Hexagonal RuMo3C2N2 from first principles

RuMo3C2N2 was modelled from WMo3C2N2 (P-6m2; itself made from MoN by substitution) by replacing W by Ru.

Structure relaxed by PBEsol in our DFT code. Relaxed separately: the machine-learned potential PET-OMAD-S, r2SCAN (our DFT code) and LDA (VASP).

Computing times, on virtual CPUs of a shared Intel Xeon (Granite Rapids) server
Method | k-points | One run
PBEsol (our DFT code) | 16×16×4 | 69 s on 1 CPU
LDA (VASP) | 16×16×4 | not given
r2SCAN (our DFT code) | 16×16×4 | 83 s on 1 CPU
PET-OMAD-S | n/a | under 1 s on 1 CPU
One run is the wall time to compute the 8-atom cell from scratch, at fixed geometry with those k-points, plus any analysis of its bands, orbitals and charges, which differs between methods.

A machine-learned potential finds that this structure, once disturbed, distorts and gains at least 67 meV per atom. The density of states is a broadened average over interpolated bands, and can be 20% or more from the value at the Fermi level itself. The formation energy's elemental references include diamond-cubic C.

data_RuMo3C2N2
_symmetry_space_group_name_H-M 'P-6m2'
_symmetry_Int_Tables_number 187
_cell_length_a 2.873
_cell_length_b 2.873
_cell_length_c 11.205
_cell_angle_alpha 90
_cell_angle_beta 90
_cell_angle_gamma 120
loop_
_atom_site_label
_atom_site_fract_x
_atom_site_fract_y
_atom_site_fract_z
C1 0.6667 0.3333 0.3763
N1 0.3333 0.6667 0.1312
Mo1 0 0 0.5
Mo2 0 0 0.2478
Ru1 0 0 0

Property | PBEsol | PET-OMAD-S | r2SCAN | LDA
Formation energy (eV/atom) | −0.018 | −0.024 | 0.048 | −0.137
Volume per atom (Å³) | 10.01 | 10.00 | 10.21 | 9.87
Density of states at E_F (states/eV per atom) | 0.64 | n/a | 0.67 | 0.62
Highest phonon at Γ (cm⁻¹) | 708 | 700 | 695 | n/a

It has no band gap in PBEsol, and the states at the Fermi level are mainly Ru d and Mo d.

At 0 K, PBEsol finds it unstable, with imaginary vibration at the zone centre (down to 130i cm⁻¹).